Relaxed structures: Sr3Ti2O7

In Sr3Ti2O7, one Sr atom in 6 (12-fold site) was replaced by Rb, Ag or In. All runs used one cell of 24 atoms, in which the atoms and the lattice relaxed.

Rb substituting for Sr (12-fold site) in Sr3Ti2O7 (I4/mmm), 1 in 6, spin-polarized, relaxed in r2SCAN (VASP):
{"group": "Cmmm", "cell": {"a": 5.564, "b": 20.415, "c": 5.563}, "sites": [["O", "2b", 0, 0.5, 0], ["O", "2d", 0, 0, 0.5], ["O", "4i", 0, 0.3058, 0], ["O", "4j", 0, 0.1936, 0.5], ["O", "16r", 0.2456, 0.4012, 0.2542], ["Rb", "2a", 0, 0, 0], ["Sr", "2c", 0, 0.5, 0.5], ["Sr", "4i", 0, 0.1832, 0], ["Sr", "4j", 0, 0.3153, 0.5], ["Ti", "4i", 0, 0.4014, 0], ["Ti", "4j", 0, 0.0982, 0.5]]}

Rb substituting for Sr (12-fold site) in Sr3Ti2O7 (I4/mmm), 1 in 6, spin-polarized, relaxed in PBEsol (VASP):
{"group": "Cmmm", "cell": {"a": 5.537, "b": 20.272, "c": 5.537}, "sites": [["O", "2b", 0, 0.5, 0], ["O", "2d", 0, 0, 0.5], ["O", "4i", 0, 0.3054, 0], ["O", "4j", 0, 0.194, 0.5], ["O", "16r", 0.2455, 0.4011, 0.2543], ["Rb", "2a", 0, 0, 0], ["Sr", "2c", 0, 0.5, 0.5], ["Sr", "4i", 0, 0.1832, 0], ["Sr", "4j", 0, 0.3153, 0.5], ["Ti", "4i", 0, 0.4017, 0], ["Ti", "4j", 0, 0.0979, 0.5]]}

Ag substituting for Sr (12-fold site) in Sr3Ti2O7 (I4/mmm), 1 in 6, spin-polarized, relaxed in r2SCAN (VASP):
{"group": "Cmmm", "cell": {"a": 5.51, "b": 20.407, "c": 5.506}, "sites": [["Ag", "2a", 0, 0, 0], ["O", "2b", 0, 0.5, 0], ["O", "2d", 0, 0, 0.5], ["O", "4i", 0, 0.3058, 0], ["O", "4j", 0, 0.193, 0.5], ["O", "16r", 0.247, 0.4031, 0.2518], ["Sr", "2c", 0, 0.5, 0.5], ["Sr", "4i", 0, 0.1826, 0], ["Sr", "4j", 0, 0.3148, 0.5], ["Ti", "4i", 0, 0.4006, 0], ["Ti", "4j", 0, 0.0963, 0.5]]}

Ag substituting for Sr (12-fold site) in Sr3Ti2O7 (I4/mmm), 1 in 6, spin-polarized, relaxed in PBEsol (VASP):
{"group": "Cmmm", "cell": {"a": 5.486, "b": 20.253, "c": 5.485}, "sites": [["Ag", "2a", 0, 0, 0], ["O", "2b", 0, 0.5, 0], ["O", "2d", 0, 0, 0.5], ["O", "4i", 0, 0.3058, 0], ["O", "4j", 0, 0.1937, 0.5], ["O", "16r", 0.2473, 0.4029, 0.2526], ["Sr", "2c", 0, 0.5, 0.5], ["Sr", "4i", 0, 0.1828, 0], ["Sr", "4j", 0, 0.3151, 0.5], ["Ti", "4i", 0, 0.4024, 0], ["Ti", "4j", 0, 0.0972, 0.5]]}

In substituting for Sr (12-fold site) in Sr3Ti2O7 (I4/mmm), 1 in 6, spin-polarized, relaxed in r2SCAN (VASP):
24
Lattice="-3.9045 3.9447 0 -3.905 -3.9452 0 1.9525 1.9726 10.1982" pbc="T T T"
O -3.913 -1.912 1.966
O -5.817 0.052 1.995
O -2.008 0.052 2.001
Ti -5.891 1.906 2.01
Ti -1.937 1.907 2.008
O -3.913 2.06 1.984
Sr -3.914 3.922 3.742
Sr -3.914 -0.003 3.767
O -1.956 2.015 3.946
O -1.965 -1.94 3.952
O -3.909 0.043 6.248
O -0.012 0.032 6.242
Sr -1.961 1.97 6.427
Sr -5.866 1.949 6.451
Ti -3.89 -0.066 8.186
O -1.961 0.061 8.228
O -3.865 2.025 8.199
O -0.055 2.025 8.192
Ti -3.938 3.879 8.184
O -1.961 4.033 8.21
O 0.124 0.139 10.196
Sr -1.961 1.86 10.196
O -0.142 4.078 10.196
In -1.962 5.414 10.196

In substituting for Sr (12-fold site) in Sr3Ti2O7 (I4/mmm), 1 in 6, spin-polarized, relaxed in PBEsol (VASP):
24
Lattice="-3.8811 3.9149 0 -3.8809 -3.9146 0 1.9404 1.9573 10.1525" pbc="T T T"
O -3.89 -1.897 1.935
O -5.793 0.041 1.973
O -1.988 0.041 2.002
Ti -5.848 1.897 2.005
Ti -1.931 1.896 2.003
O -3.89 2.025 2.01
Sr -3.888 3.899 3.727
Sr -3.892 -0.012 3.75
O -1.977 -1.937 3.942
O -1.922 2.01 3.937
O -0.036 0.02 6.206
O -3.862 0.053 6.211
Sr -5.829 1.942 6.421
Sr -1.952 1.945 6.398
Ti -3.871 -0.061 8.145
O -0.047 1.998 8.146
Ti -3.907 3.854 8.143
O -1.95 3.982 8.138
O -1.949 0.061 8.213
O -3.853 1.998 8.175
O 0.139 0.142 10.15
Sr -1.948 1.859 10.15
O -0.158 4.031 10.15
In -1.943 5.447 10.15
